Relaxed structures: In5GaN6

In In5GaN6, one In atom in 15 (site 2 of 2) was replaced by Hg or Pb. All runs used one cell of 36 atoms, in which the atoms and the lattice relaxed.

In5GaN6 (P31m), relaxed in r2SCAN+rVV10:
{"group": "P31m", "cell": {"a": 6.022, "c": 5.61}, "sites": [["Ga", "1a", 0, 0, 0.0014], ["In", "2b", "1/3", "2/3", 0.9997], ["In", "3c", 0, 0.3254, 0.5005], ["N", "1a", 0, 0, 0.3483], ["N", "2b", "1/3", "2/3", 0.3841], ["N", "3c", 0, 0.3088, 0.887]]}

Hg substituting for In (site 2 of 2) in In5GaN6 (P31m), 1 in 15, spin-polarized, relaxed in r2SCAN:
{"group": "R3", "cell": {"a": 10.477, "c": 16.916}, "sites": [["Ga", "9b", 0.0016, 0.3336, 0.3339], ["Hg", "3a", 0, 0, 0.0007], ["In", "3a", 0, 0, 0.3324], ["In", "3a", 0, 0, 0.6655], ["In", "9b", 0.0005, 0.6685, 0.0002], ["In", "9b", 0.216, 0.4408, 0.834], ["In", "9b", 0.2172, 0.4417, 0.1668], ["In", "9b", 0.2175, 0.4423, 0.4998], ["N", "3a", 0, 0, 0.1362], ["N", "3a", 0, 0, 0.461], ["N", "3a", 0, 0, 0.7934], ["N", "9b", 0.0001, 0.3337, 0.116], ["N", "9b", 0.0006, 0.6669, 0.7945], ["N", "9b", 0.1988, 0.4235, 0.6264], ["N", "9b", 0.2052, 0.4355, 0.9631], ["N", "9b", 0.2074, 0.4358, 0.2955]]}

Hg substituting for In (site 2 of 2) in In5GaN6 (P31m), 1 in 15, spin-polarized, relaxed in PBEsol:
{"group": "R3", "cell": {"a": 10.443, "c": 16.901}, "sites": [["Ga", "9b", 0.0013, 0.3337, 0.0006], ["Hg", "3a", 0, 0, 0.6671], ["In", "3a", 0, 0, 0.3323], ["In", "3a", 0, 0, 0.9992], ["In", "9b", 0.0003, 0.6685, 0.6669], ["In", "9b", 0.2163, 0.4411, 0.5008], ["In", "9b", 0.2172, 0.4417, 0.8337], ["In", "9b", 0.2176, 0.4424, 0.1668], ["N", "3a", 0, 0, 0.1275], ["N", "3a", 0, 0, 0.4599], ["N", "3a", 0, 0, 0.8016], ["N", "9b", 0.0001, 0.3336, 0.7828], ["N", "9b", 0.0005, 0.6669, 0.4611], ["N", "9b", 0.1999, 0.4251, 0.2931], ["N", "9b", 0.2056, 0.4357, 0.6296], ["N", "9b", 0.2075, 0.436, 0.9621]]}

Hg substituting for In (site 2 of 2) in In5GaN6 (P31m), 1 in 15, spin-polarized, relaxed in r2SCAN+rVV10:
{"group": "R3", "cell": {"a": 10.447, "c": 16.868}, "sites": [["Ga", "9b", 0.0016, 0.3336, 0.0005], ["Hg", "3a", 0, 0, 0.6673], ["In", "3a", 0, 0, 0.3321], ["In", "3a", 0, 0, 0.999], ["In", "9b", 0.0005, 0.6686, 0.6669], ["In", "9b", 0.2159, 0.4407, 0.5007], ["In", "9b", 0.2171, 0.4417, 0.8335], ["In", "9b", 0.2176, 0.4424, 0.1666], ["N", "3a", 0, 0, 0.1277], ["N", "3a", 0, 0, 0.46], ["N", "3a", 0, 0, 0.8028], ["N", "9b", 0.0002, 0.3337, 0.7826], ["N", "9b", 0.0006, 0.6669, 0.4612], ["N", "9b", 0.1989, 0.4238, 0.2931], ["N", "9b", 0.2052, 0.4355, 0.6297], ["N", "9b", 0.2074, 0.4358, 0.9622]]}

Pb substituting for In (site 2 of 2) in In5GaN6 (P31m), 1 in 15, relaxed in r2SCAN:
{"group": "R3", "cell": {"a": 10.501, "c": 16.951}, "sites": [["Ga", "9b", 0.0003, 0.3357, 0.6674], ["In", "3a", 0, 0, 0.333], ["In", "3a", 0, 0, 0.9999], ["In", "9b", 0.0006, 0.6651, 0.6669], ["In", "9b", 0.2156, 0.4394, 0.5015], ["In", "9b", 0.2169, 0.441, 0.1651], ["In", "9b", 0.2171, 0.4421, 0.8336], ["N", "3a", 0, 0, 0.1279], ["N", "3a", 0, 0, 0.4613], ["N", "3a", 0, 0, 0.7992], ["N", "9b", 0.0003, 0.3329, 0.7827], ["N", "9b", 0.0003, 0.6676, 0.7945], ["N", "9b", 0.2017, 0.4278, 0.2938], ["N", "9b", 0.2054, 0.4359, 0.6296], ["N", "9b", 0.2062, 0.4365, 0.9623], ["Pb", "3a", 0, 0, 0.6666]]}

Pb substituting for In (site 2 of 2) in In5GaN6 (P31m), 1 in 15, relaxed in PBEsol:
{"group": "R3", "cell": {"a": 10.473, "c": 16.931}, "sites": [["Ga", "9b", 0.0004, 0.3357, 0.0008], ["In", "3a", 0, 0, 0.3333], ["In", "3a", 0, 0, 0.6664], ["In", "9b", 0.0007, 0.6651, 0.0003], ["In", "9b", 0.2158, 0.4395, 0.8348], ["In", "9b", 0.217, 0.441, 0.4986], ["In", "9b", 0.2173, 0.4422, 0.1671], ["N", "3a", 0, 0, 0.1319], ["N", "3a", 0, 0, 0.4611], ["N", "3a", 0, 0, 0.7945], ["N", "9b", 0.0003, 0.3329, 0.1161], ["N", "9b", 0.0004, 0.6676, 0.1277], ["N", "9b", 0.2024, 0.4286, 0.6272], ["N", "9b", 0.2058, 0.4361, 0.9628], ["N", "9b", 0.2064, 0.4367, 0.2955], ["Pb", "3a", 0, 0, 0.9998]]}

Pb substituting for In (site 2 of 2) in In5GaN6 (P31m), 1 in 15, relaxed in r2SCAN+rVV10:
{"group": "R3", "cell": {"a": 10.472, "c": 16.904}, "sites": [["Ga", "9b", 0.0003, 0.3357, 0.0008], ["In", "3a", 0, 0, 0.3332], ["In", "3a", 0, 0, 0.6663], ["In", "9b", 0.0007, 0.6652, 0.0002], ["In", "9b", 0.2156, 0.4394, 0.8348], ["In", "9b", 0.2169, 0.441, 0.4984], ["In", "9b", 0.2171, 0.4421, 0.167], ["N", "3a", 0, 0, 0.1324], ["N", "3a", 0, 0, 0.4612], ["N", "3a", 0, 0, 0.7946], ["N", "9b", 0.0003, 0.3329, 0.116], ["N", "9b", 0.0003, 0.6677, 0.1278], ["N", "9b", 0.2018, 0.428, 0.6272], ["N", "9b", 0.2054, 0.4359, 0.963], ["N", "9b", 0.2062, 0.4365, 0.2956], ["Pb", "3a", 0, 0, 0.9999]]}
